Relaxed structures: VMo2CrN4

Films of VMo2CrN4 with (11-20) faces were cut to different thicknesses. Each has the bulk's composition, and bare surfaces. The in-plane lattice was held at the bulk's, and all atoms relaxed.

The (11-20) surface of VMo2CrN4 (P-6m2), 4.1 Å film, relaxed in r2SCAN:
24
Lattice="10.9642 0 0 0 4.7911 0 0 0 15.7514" pbc="T T F"
N 1.405 0.867 6.517
N 9.56 0.867 6.517
N 4.147 3.961 6.532
N 6.817 3.961 6.532
Mo 2.813 2.391 6.641
Mo 8.151 2.391 6.641
V 0 2.1 6.669
Cr 5.482 2.669 6.763
V 0 0.01 7.876
Cr 5.482 0.004 7.876
N 4.201 1.56 7.876
N 6.763 1.56 7.876
N 1.305 3.201 7.876
N 9.659 3.201 7.876
Mo 2.753 4.772 7.876
Mo 8.211 4.772 7.876
Cr 5.482 2.669 8.989
V 0 2.1 9.082
Mo 2.813 2.391 9.11
Mo 8.151 2.391 9.11
N 1.405 0.867 9.235
N 9.56 0.867 9.235
N 4.147 3.961 9.22
N 6.817 3.961 9.22

The (11-20) surface of VMo2CrN4 (P-6m2), 4.1 Å film, relaxed in PBEsol:
24
Lattice="10.8924 0 0 0 4.7667 0 0 0 15.7514" pbc="T T F"
N 1.383 0.862 6.545
N 9.509 0.862 6.545
N 4.124 3.93 6.547
N 6.768 3.93 6.547
Mo 2.78 2.385 6.637
Mo 8.113 2.385 6.637
V 0 2.128 6.658
Cr 5.446 2.637 6.768
V 0 0.009 7.876
N 4.159 1.543 7.876
N 6.733 1.543 7.876
N 1.288 3.184 7.876
N 9.604 3.184 7.876
Mo 2.731 4.751 7.876
Cr 5.446 4.764 7.876
Mo 8.162 4.751 7.876
Cr 5.446 2.637 8.983
V 0 2.128 9.094
Mo 2.78 2.385 9.114
Mo 8.113 2.385 9.114
N 1.383 0.862 9.206
N 9.509 0.862 9.206
N 4.124 3.93 9.204
N 6.768 3.93 9.204

The (11-20) surface of VMo2CrN4 (P-6m2), 4.1 Å film, relaxed in r2SCAN+rVV10:
24
Lattice="10.9621 0 0 0 4.7796 0 0 0 15.7514" pbc="T T F"
N 1.403 0.862 6.517
N 9.559 0.862 6.517
N 4.148 3.953 6.533
N 6.814 3.953 6.533
Mo 2.813 2.383 6.641
Mo 8.149 2.383 6.641
V 0 2.1 6.67
Cr 5.481 2.661 6.76
V 0 0.009 7.876
Cr 5.481 0.007 7.876
N 4.203 1.557 7.876
N 6.759 1.557 7.876
N 1.305 3.193 7.876
N 9.657 3.193 7.876
Mo 2.752 4.763 7.876
Mo 8.21 4.763 7.876
Cr 5.481 2.661 8.992
V 0 2.1 9.081
Mo 2.813 2.383 9.11
Mo 8.149 2.383 9.11
N 1.403 0.862 9.234
N 9.559 0.862 9.234
N 4.148 3.953 9.218
N 6.814 3.953 9.218

The (11-20) surface of VMo2CrN4 (P-6m2), 5.5 Å film, relaxed in r2SCAN:
32
Lattice="10.9642 0 0 0 4.7911 0 0 0 17.1271" pbc="T T F"
N 1.387 0.887 6.542
N 9.577 0.887 6.542
N 4.154 3.95 6.563
N 6.81 3.95 6.563
V 0 2.171 6.656
Mo 2.82 2.397 6.716
Mo 8.144 2.397 6.716
Cr 5.482 2.575 6.734
V 0 0.026 7.841
N 4.273 1.548 7.818
N 6.691 1.548 7.818
N 1.243 3.236 7.792
N 9.721 3.236 7.792
Cr 5.482 4.741 7.837
Mo 2.755 4.785 7.797
Mo 8.209 4.785 7.797
N 1.243 0.841 9.335
N 9.721 0.841 9.335
Cr 5.482 2.345 9.29
V 0 2.421 9.286
Mo 2.755 2.39 9.33
Mo 8.209 2.39 9.33
N 4.273 3.943 9.309
N 6.691 3.943 9.309
Mo 2.82 0.001 10.411
Mo 8.144 0.001 10.411
Cr 5.482 0.18 10.393
V 0 4.567 10.471
N 4.154 1.554 10.564
N 6.81 1.554 10.564
N 1.387 3.283 10.585
N 9.577 3.283 10.585

The (11-20) surface of VMo2CrN4 (P-6m2), 5.5 Å film, relaxed in PBEsol:
32
Lattice="10.8924 0 0 0 4.7667 0 0 0 17.1271" pbc="T T F"
N 1.37 0.883 6.562
N 9.522 0.883 6.562
N 4.132 3.918 6.574
N 6.76 3.918 6.574
V 0 2.208 6.654
Mo 2.782 2.38 6.703
Mo 8.11 2.38 6.703
Cr 5.446 2.551 6.755
V 0 0.035 7.838
N 4.227 1.537 7.834
N 6.665 1.537 7.834
N 1.247 3.217 7.81
N 9.645 3.217 7.81
Cr 5.446 4.716 7.833
Mo 2.735 4.761 7.808
Mo 8.158 4.761 7.808
N 1.247 0.833 9.317
N 9.645 0.833 9.317
Cr 5.446 2.332 9.294
V 0 2.419 9.289
Mo 2.735 2.377 9.319
Mo 8.158 2.377 9.319
N 4.227 3.92 9.293
N 6.665 3.92 9.293
Cr 5.446 0.167 10.372
Mo 2.782 4.763 10.424
Mo 8.11 4.763 10.424
V 0 4.591 10.473
N 4.132 1.534 10.554
N 6.76 1.534 10.554
N 1.37 3.266 10.565
N 9.522 3.266 10.565

The (11-20) surface of VMo2CrN4 (P-6m2), 5.5 Å film, relaxed in r2SCAN+rVV10:
32
Lattice="10.9621 0 0 0 4.7796 0 0 0 17.1271" pbc="T T F"
N 1.385 0.882 6.544
N 9.577 0.882 6.544
N 4.155 3.942 6.564
N 6.807 3.942 6.564
V 0 2.17 6.655
Mo 2.817 2.391 6.712
Mo 8.145 2.391 6.712
Cr 5.481 2.567 6.735
V 0 0.026 7.842
N 4.271 1.547 7.823
N 6.691 1.547 7.823
N 1.244 3.226 7.796
N 9.718 3.226 7.796
Cr 5.481 4.732 7.837
Mo 2.754 4.774 7.802
Mo 8.208 4.774 7.802
N 1.244 0.836 9.331
N 9.718 0.836 9.331
Cr 5.481 2.342 9.29
V 0 2.415 9.285
Mo 2.754 2.384 9.325
Mo 8.208 2.384 9.325
N 4.271 3.936 9.304
N 6.691 3.936 9.304
Mo 2.817 0.001 10.415
Mo 8.145 0.001 10.415
Cr 5.481 0.177 10.392
V 0 4.56 10.472
N 4.155 1.552 10.563
N 6.807 1.552 10.563
N 1.385 3.272 10.583
N 9.577 3.272 10.583

The (11-20) surface of VMo2CrN4 (P-6m2), 6.9 Å film, relaxed in r2SCAN:
40
Lattice="10.9642 0 0 0 4.7911 0 0 0 18.5028" pbc="T T F"
N 1.362 0.886 6.509
N 9.602 0.886 6.509
V 0 2.215 6.61
Mo 2.803 2.328 6.629
Mo 8.161 2.328 6.629
N 4.154 3.933 6.566
N 6.81 3.933 6.566
Cr 5.482 2.6 6.712
V 0 0.029 7.836
Mo 2.762 0.029 7.788
Mo 8.202 0.029 7.788
N 1.298 3.216 7.806
N 9.667 3.216 7.806
N 4.273 1.592 7.858
N 6.691 1.592 7.858
Cr 5.482 4.773 7.859
N 1.265 0.794 9.251
N 9.7 0.794 9.251
V 0 2.372 9.251
Mo 2.751 2.384 9.251
Cr 5.482 2.374 9.251
Mo 8.213 2.384 9.251
N 4.237 3.985 9.251
N 6.727 3.985 9.251
N 4.273 1.592 10.645
N 6.691 1.592 10.645
Cr 5.482 4.773 10.644
V 0 0.029 10.667
Mo 2.762 0.029 10.715
Mo 8.202 0.029 10.715
N 1.298 3.216 10.696
N 9.667 3.216 10.696
Cr 5.482 2.6 11.79
V 0 2.215 11.893
Mo 2.803 2.328 11.874
Mo 8.161 2.328 11.874
N 4.154 3.933 11.937
N 6.81 3.933 11.937
N 1.362 0.886 11.994
N 9.602 0.886 11.994

The (11-20) surface of VMo2CrN4 (P-6m2), 6.9 Å film, relaxed in PBEsol:
40
Lattice="10.8924 0 0 0 4.7667 0 0 0 18.5028" pbc="T T F"
N 1.354 0.884 6.547
N 9.539 0.884 6.547
V 0 2.227 6.618
Mo 2.77 2.352 6.635
Mo 8.123 2.352 6.635
N 4.142 3.907 6.577
N 6.751 3.907 6.577
Cr 5.446 2.562 6.725
V 0 0.033 7.842
Mo 2.74 0.005 7.805
Mo 8.152 0.005 7.805
N 1.281 3.197 7.829
N 9.611 3.197 7.829
N 4.224 1.573 7.864
N 6.669 1.573 7.864
Cr 5.446 4.745 7.859
N 1.27 0.792 9.251
N 9.622 0.792 9.251
Cr 5.446 2.35 9.251
V 0 2.366 9.251
Mo 2.731 2.387 9.251
Mo 8.162 2.387 9.251
N 4.206 3.962 9.251
N 6.686 3.962 9.251
N 4.224 1.573 10.639
N 6.669 1.573 10.639
Cr 5.446 4.745 10.644
V 0 0.033 10.661
Mo 2.74 0.005 10.698
Mo 8.152 0.005 10.698
N 1.281 3.197 10.673
N 9.611 3.197 10.673
Cr 5.446 2.562 11.778
V 0 2.227 11.885
Mo 2.77 2.352 11.868
Mo 8.123 2.352 11.868
N 4.142 3.907 11.925
N 6.751 3.907 11.925
N 1.354 0.884 11.955
N 9.539 0.884 11.955

The (11-20) surface of VMo2CrN4 (P-6m2), 6.9 Å film, relaxed in r2SCAN+rVV10:
40
Lattice="10.9621 0 0 0 4.7796 0 0 0 18.5028" pbc="T T F"
N 1.361 0.881 6.516
N 9.601 0.881 6.516
V 0 2.214 6.611
Mo 2.801 2.328 6.63
Mo 8.161 2.328 6.63
N 4.157 3.925 6.569
N 6.805 3.925 6.569
Cr 5.481 2.589 6.713
V 0 0.028 7.838
Mo 2.761 0.024 7.795
Mo 8.201 0.024 7.795
N 1.295 3.207 7.811
N 9.667 3.207 7.811
N 4.27 1.588 7.861
N 6.692 1.588 7.861
Cr 5.481 4.762 7.862
N 1.266 0.793 9.251
N 9.696 0.793 9.251
V 0 2.369 9.251
Mo 2.751 2.38 9.251
Cr 5.481 2.368 9.251
Mo 8.211 2.38 9.251
N 4.237 3.975 9.251
N 6.725 3.975 9.251
N 4.27 1.588 10.641
N 6.692 1.588 10.641
Cr 5.481 4.762 10.641
V 0 0.028 10.664
Mo 2.761 0.024 10.708
Mo 8.201 0.024 10.708
N 1.295 3.207 10.692
N 9.667 3.207 10.692
Cr 5.481 2.589 11.789
V 0 2.214 11.892
Mo 2.801 2.328 11.873
Mo 8.161 2.328 11.873
N 4.157 3.925 11.934
N 6.805 3.925 11.934
N 1.361 0.881 11.987
N 9.601 0.881 11.987
